Zn2AuGaSe4 (I-42m)

Zn2AuGaSe4 was modelled from Mg2AuGaSe4 (I-42m) by replacing Mg by Zn.

Method
Structure relaxed by r2SCAN in the program VASP. Also run on that structure: the hybrid HSE06 (VASP). Relaxed separately: PBEsol (GPAW) and the machine-learned potential PET-MAD-S 1.6.

Computing times, on virtual CPUs of a shared Intel Xeon server
Method | k-points | One run
r2SCAN (VASP) | 9×9×9 | not given
r2SCAN (GPAW) | 9×9×9 | 7.4 min on 8 CPUs
PBEsol (GPAW) | 9×9×9 | 5 min on 6 CPUs
HSE06 (VASP) | 5×5×5 | not given
PET-MAD-S 1.6 | n/a | under 1 s on 1 CPU
One run is the wall time to compute the 8-atom cell from scratch, at fixed geometry with those k-points, plus any analysis of its bands, orbitals and charges, which differs between methods.

Structure
The crystal is tetragonal, I-42m (No. 121), with a = 5.790 Å, c = 11.260 Å. Its sites are Zn 4d (0, 1/2, 1/4); Ga 2b (0, 0, 1/2); Se 8i (0.263, 0.263, 0.1284); Au 2a (0, 0, 0). Zn has 4 Se at 2.46 Å; Ga has 4 Se at 2.42 Å; Au has 4 Se at 2.59 Å.

Properties
Property | r2SCAN | HSE06 | PBEsol | PET-MAD-S 1.6
Band gap (eV) | 0.74 | 1.33 | 0.25 | n/a
Formation energy (eV/atom) | −0.610 | n/a | −0.479 | −0.609
Volume per atom (Å³) | 23.60 | n/a | 23.33 | 23.56

In r2SCAN the gap is direct; the valence edge is mainly Se p and Au d; the conduction edge is mainly Se s and Zn s.

Stability
At 0 K, PET-MAD-S 1.6 finds a vibration that is very soft or unstable.